Computed properties of HfZrSnSe6 (P312)

The starting structure is that of ZrSe2 (P-3m1), with 1/3 of the Zr replaced by Hf and 1/3 of the Zr replaced by Sn in one ordered arrangement.

We optimised the atoms and lattice with plane-wave PBE+D3(BJ), keeping the symmetry. For comparison we relaxed it with the machine-learned potential PET-OMat-S+D3(BJ).

Computing times, on virtual CPUs of a shared Intel Xeon (Granite Rapids) server
Method | k-points | One run
PBE+D3(BJ) | 4×4×4 | 62 s on 1 CPU
r2SCAN+rVV10+SOC | 4×4×4 | 5.5 min on 2 CPUs
PET-OMat-S+D3(BJ) | n/a | under 1 s on 1 CPU
One run is the wall time to compute the 9-atom cell from scratch, at fixed geometry with those k-points, plus any analysis of its bands, orbitals and charges, which differs between methods.

The crystal is trigonal, P312 (No. 149), with a = 6.539 Å, c = 6.081 Å. Its sites are Se 6l (0.6614, 0.0026, 0.263); Zr 1c (1/3, 2/3, 0); Sn 1a (0, 0, 0); Hf 1e (2/3, 1/3, 0). Hf has 6 Se at 2.68 Å; Zr has 6 Se at 2.70 Å; Sn has 6 Se at 2.74 Å.

Method | Formation energy (eV/atom) | Volume per atom (Å³) | Bulk modulus (GPa) | Highest TO phonon at Γ (cm⁻¹)
PBE+D3(BJ) | −0.953 | 25.02 | 32 | 237
PET-OMat-S+D3(BJ) | −0.963 | 24.97 | 38 | 236

It has no band gap in PBE+D3(BJ).

At 0 K, PBE+D3(BJ) finds no imaginary vibration at the zone centre.